Computed properties of GaAsN2O (Cm)

GaAsN2O was built from GaVN2O (Cm; itself made from Si2N2O by substitution) by replacing V by As.

How was it computed?
Structure relaxed by PBEsol in the program VASP. Relaxed separately: the machine-learned potential PET-OMAD-S+D3(BJ).

Computing times, on virtual CPUs of a shared server
Method | k-points | One run
PBEsol (VASP) | 5×5×5 | 2.5 min on 1 CPU
PET-OMAD-S+D3(BJ) | n/a | under 1 s on 1 CPU
One run is the wall time to compute the 10-atom cell from scratch, at fixed geometry with those k-points, plus any analysis of its bands, orbitals and charges, which differs between methods.

What does the calculation predict?
Property | PBEsol | PET-OMAD-S+D3(BJ)
Band gap (eV) | 1.65 | n/a
Formation energy (eV/atom) | −0.383 | n/a
Volume per atom (Å³) | 13.79 | 13.56
Bulk modulus (GPa) | n/a | 69
Harmonic-mean electron mass (m_e) | 0.366 | n/a

In PBEsol the gap is nearly direct; the valence edge is mainly N p and O p.

What is known of its stability?
At 0 K, PET-OMAD-S+D3(BJ) finds no imaginary vibration in a supercell of 80 atoms.

Where are the atoms?
The crystal is monoclinic (Cm). Its primitive cell in extended XYZ format, in Å:
10
Lattice="2.8436 -4.6667 -0.0161 2.8436 4.6667 -0.0161 -0.0286 0 5.1958" pbc="T T T"
N 1.972 -2.931 3.211
N 3.473 2.612 0.647
N 3.473 -2.612 0.647
N 1.972 2.931 3.211
O 4.468 0 0.807
O 1.68 0 3.722
As 1.917 -3.023 1.486
As 1.917 3.023 1.486
Ga 3.717 3.101 3.964
Ga 3.717 -3.101 3.964

Ga has 3 N at 1.91 to 1.96 and 1 O at 1.78 Å; As has 3 N at 1.73 to 1.81 and 1 O at 1.80 Å.